Trigonal AlSb2AsTe5 from first principles

This crystal was modelled from AlSb2BiTe5 (P3m1; itself made from Ge2As2Te5 by substitution) by replacing Bi by As.

Method
The geometry is from rev-vdW-DF2 (VASP, 450 eV cutoff) under symmetry constraints.

Computing times, on virtual CPUs of a shared server
Method | k-points | One run
rev-vdW-DF2 (VASP) | 9×9×2 | 3 min on 4 CPUs
r2SCAN+rVV10 (VASP) | 9×9×2 | 7.5 min on 2 CPUs
One run is the wall time to compute the 9-atom cell from scratch, at fixed geometry with those k-points, plus any analysis of its bands, orbitals and charges, which differs between methods.

The density of states is a broadened average over interpolated bands, and can be 20% or more from the value at the Fermi level itself. The orbitals' densities at the program's own Fermi level add up to more than the rev-vdW-DF2 density of states. Two such values in three are over 10% too low, and some by half.

Properties
Property | rev-vdW-DF2
Formation energy (eV/atom) | −0.091
Volume per atom (Å³) | 29.55
Density of states at E_F (states/eV per atom) | 0.18

It has no band gap in rev-vdW-DF2.

Structure
The crystal is trigonal (P3m1). Its primitive cell in extended XYZ format, in Å:
9
Lattice="2.1242 -3.6792 0 -4.2484 0 0 0 0 -17.0121" pbc="T T T"
Al 0 -2.453 -10.232
Sb 0 0 -3.135
Sb 0 0 -13.897
Te 0 -2.453 -5.14
Te -2.124 -1.226 -1.367
Te 0 -2.453 -15.633
Te 0 0 -8.494
Te -2.124 -1.226 -11.773
As -2.124 -1.226 -6.884